Relaxed structures: HfZrVSe6

In HfZrVSe6, every Se atom was replaced by S or Te. Each began in the structure of HfZrVSe6, and the atoms and the lattice relaxed within its symmetry.

HfZrVSe6 (R3), spin-polarized, relaxed in rev-vdW-DF2 (VASP):
{"group": "R3", "cell": {"a": 6.289, "c": 18.25}, "sites": [["Hf", "3a", 0, 0, 0.333], ["Se", "9b", 0.0022, 0.6823, 0.9132], ["Se", "9b", 0.0037, 0.3206, 0.0868], ["V", "3a", 0, 0, 0], ["Zr", "3a", 0, 0, 0.667]]}

HfZrVS6 (R3), held on the lattice of HfZrVSe6, spin-polarized, relaxed in rev-vdW-DF2 (VASP):
{"group": "R3", "cell": {"a": 6.289, "c": 18.25}, "sites": [["Hf", "3a", 0, 0, 0.6668], ["S", "9b", 0.0179, 0.6696, 0.7436], ["S", "9b", 0.0182, 0.3481, 0.5898], ["V", "3a", 0, 0, 0.0001], ["Zr", "3a", 0, 0, 0.3331]]}

HfZrVS6 (R3), held on the lattice of HfZrVSe6, spin-polarized, relaxed in r2SCAN+D3(BJ) (VASP):
{"group": "R3", "cell": {"a": 6.332, "c": 18.231}, "sites": [["Hf", "3a", 0, 0, 0.3332], ["S", "9b", 0.0033, 0.6833, 0.9243], ["S", "9b", 0.0039, 0.3202, 0.0757], ["V", "3a", 0, 0, 0.9999], ["Zr", "3a", 0, 0, 0.6669]]}
